Crystal record: MgZnSi2O6 (Cm)

This crystal was derived from MgSiO3 (C2/m; itself made from Ga2O3 by substitution) by replacing 50% of the Mg by Zn in an ordered pattern.

PBEsol: plane-wave DFT (VASP), gave the structure
HSE06@PBE: hybrid DFT (GPAW), at the PBEsol geometry

Computing times, on virtual CPUs of a shared server
Method | k-points | One run
PBEsol (VASP) | 9×5×9 | not given
HSE06@PBE (GPAW) | 5×3×5 | 6.4 min on 8 CPUs
One run is the wall time to compute the 10-atom cell from scratch, at fixed geometry with those k-points, plus any analysis of its bands, orbitals and charges, which differs between methods.

The crystal is monoclinic (Cm). Its primitive cell in POSCAR format:
MgZnSi2O6
1.0
0 2.8983 0
-1.1976 0 5.4791
6.3617 -1.4491 0.2562
O Zn Mg Si
6 1 1 2
Direct
0.5231 0.7489 0.0461
0.4788 0.2528 0.9576
0.8301 0.4115 0.6602
0.167 0.5815 0.334
0.15 0.0727 0.3001
0.8508 0.9291 0.7016
0.3371 0.6852 0.6741
0.6616 0.316 0.3231
0.9081 0.2082 0.8162
0.0934 0.7942 0.1869

Mg has 6 O at 1.98 to 2.29 Å; Zn has 6 O at 1.98 to 2.33 Å; Si has 4 O at 1.60 to 1.70 Å.

Property | Method and value
Band gap (eV) | PBEsol gives 3.41, HSE06@PBE gives 5.61
Formation energy (eV/atom) | PBEsol gives −2.568
Volume per atom (Å³) | PBEsol gives 10.19
Harmonic-mean electron mass (m_e) | PBEsol gives 0.380

In PBEsol the gap is direct; the valence edge is mainly O p and Zn d; the conduction edge is mainly O s, Si s and Zn s. The machine-learned potential SevenNet-0 has no result, as it relaxes the crystal to another structure.